Relaxed structures: InGa2N3

In InGa2N3, a fraction x of the N atoms was replaced by As. Every composition used one cell of 12 atoms with 6 of these sites, and the atoms and the lattice relaxed.

InGa2N3 (Cmc21), relaxed in PBE+D3 (CP2K):
{"group": "Cmc2_1", "cell": {"a": 3.319, "b": 17.503, "c": 5.384}, "sites": [["Ga", "4a", 0, 0.1052, 0.9975], ["Ga", "4a", 0, 0.4493, 0.9965], ["In", "4a", 0, 0.2175, 0.4981], ["N", "4a", 0, 0.0999, 0.367], ["N", "4a", 0, 0.2119, 0.8973], ["N", "4a", 0, 0.4448, 0.3686]]}

In2Ga4AsN5 (Cm), relaxed in PBE+D3 (CP2K):
{"group": "Cm", "cell": {"a": 18.208, "b": 3.425, "c": 5.693, "beta": 90.1}, "sites": [["As", "2a", 0.0526, 0.5, 0.1501], ["Ga", "2a", 0.0504, 0.5, 0.5725], ["Ga", "2a", 0.1239, 0, 0.9819], ["Ga", "2a", 0.3911, 0.5, 0.4911], ["Ga", "2a", 0.432, 0, 0.9855], ["In", "2a", 0.2208, 0, 0.4847], ["In", "2a", 0.2821, 0.5, 0.9809], ["N", "2a", 0.1073, 0, 0.6437], ["N", "2a", 0.2223, 0, 0.1022], ["N", "2a", 0.2869, 0.5, 0.597], ["N", "2a", 0.3915, 0.5, 0.1293], ["N", "2a", 0.4392, 0, 0.631]]}

In2Ga4As3N3 (Cm), relaxed in PBE+D3 (CP2K):
{"group": "Cm", "cell": {"a": 19.609, "b": 3.702, "c": 6.081, "beta": 90.88}, "sites": [["As", "2a", 0.1025, 0, 0.377], ["As", "2a", 0.2053, 0, 0.88], ["As", "2a", 0.4006, 0.5, 0.8619], ["Ga", "2a", 0.0366, 0.5, 0.5364], ["Ga", "2a", 0.0848, 0, 0.9725], ["Ga", "2a", 0.3983, 0.5, 0.452], ["Ga", "2a", 0.458, 0, 0.038], ["In", "2a", 0.2421, 0, 0.4736], ["In", "2a", 0.2822, 0.5, 0.0315], ["N", "2a", 0.0455, 0.5, 0.872], ["N", "2a", 0.299, 0.5, 0.3858], ["N", "2a", 0.445, 0, 0.3693]]}

In2Ga4As5N (Cm), unstable to distortion according to a learned potential, relaxed in PBE+D3 (CP2K):
{"group": "Cm", "cell": {"a": 21.105, "b": 3.991, "c": 6.524, "beta": 90.36}, "sites": [["As", "2a", 0.0471, 0.5, 0.1359], ["As", "2a", 0.0979, 0, 0.6358], ["As", "2a", 0.2123, 0, 0.1169], ["As", "2a", 0.2954, 0.5, 0.6149], ["As", "2a", 0.4023, 0.5, 0.1166], ["Ga", "2a", 0.0363, 0.5, 0.5209], ["Ga", "2a", 0.1017, 0, 0.0128], ["Ga", "2a", 0.4105, 0.5, 0.5139], ["Ga", "2a", 0.4467, 0, 0.9333], ["In", "2a", 0.22, 0, 0.5134], ["In", "2a", 0.2828, 0.5, 0.0129], ["N", "2a", 0.447, 0, 0.6225]]}

InGa2As3 (Cmc21), relaxed in PBE (VASP):
{"group": "Cmc2_1", "cell": {"a": 4.15, "b": 21.704, "c": 6.831}, "sites": [["As", "4a", 0, 0.1044, 0.3688], ["As", "4a", 0, 0.2144, 0.8873], ["As", "4a", 0, 0.445, 0.3693], ["Ga", "4a", 0, 0.106, 0.0009], ["Ga", "4a", 0, 0.4473, 0.9974], ["In", "4a", 0, 0.2203, 0.5012]]}
